Crystal record: Na2TlAsSe4 (I-42m)

Na2TlAsSe4 was modelled from Na2TlPSe4 (I-42m) by replacing P by As.

How was it computed?
Structure relaxed by r2SCAN in our DFT code. Relaxed separately: the hybrid HSE06 (VASP), PBEsol (our DFT code) and the machine-learned potential PET-OMat-S.

Computing times, on virtual CPUs of a shared AMD EPYC server
Method | k-points | One run
r2SCAN (our DFT code) | 5×5×5 | 59 s on 1 CPU
PBEsol (our DFT code) | 5×5×5 | 28 s on 1 CPU
r2SCAN-L (VASP) | 5×5×5 | not given
DD-RSH-CAM (VASP) | 3×3×3 | not given
HSE06 (VASP) | 3×3×3 | not given
PET-OMat-S | n/a | under 1 s on 1 CPU
One run is the wall time to compute the 8-atom cell from scratch, at fixed geometry with those k-points, plus any analysis of its bands, orbitals and charges, which differs between methods. One run of DD-RSH-CAM (VASP) leaves out the run for its permittivity. Semilocal runs correct the energies, forces and stresses of HSE06 (VASP) for a coarse k-mesh, and a single run's time leaves them out.

Spin-orbit coupling is left out of the properties listed below, though the crystal holds Tl. The HSE06 k-mesh is coarse, which can put its gap about 0.05 eV off.

Where are the atoms?
The crystal is tetragonal (I-42m). Its primitive cell in extended XYZ format, in Å:
8
Lattice="-3.7562 3.7562 4.1458 3.7562 -3.7562 4.1458 3.7562 3.7562 -4.1458" pbc="T T T"
Na 0 3.756 2.073
Na 3.756 0 2.073
As 0 0 4.146
Se 1.376 1.376 2.868
Se 1.376 -1.376 5.423
Se 2.38 2.38 -1.277
Se -1.376 1.376 5.423
Tl 0 0 0

As has 4 Se at 2.33 Å.

What does the calculation predict?
Property | r2SCAN | HSE06 | PBEsol | PET-OMat-S
Band gap (eV) | 1.63 | 2.31 | 1.22 | n/a
Formation energy (eV/atom) | −0.661 | −0.633 | −0.490 | −0.545
Volume per atom (Å³) | 29.25 | 29.73 | 28.05 | 30.58
Harmonic-mean electron mass (m_e) | n/a | 2.390 | 0.868 | n/a
Mean electronic permittivity | 5.57 | n/a | 6.96 | n/a
Highest TO phonon at Γ (cm⁻¹) | 286 | n/a | 280 | 274

In r2SCAN the gap is nearly direct; the valence edge is mainly Se p; the conduction edge is mainly Se p and As s.

What is known of its stability?
At 0 K, r2SCAN finds a vibration that is very soft or unstable.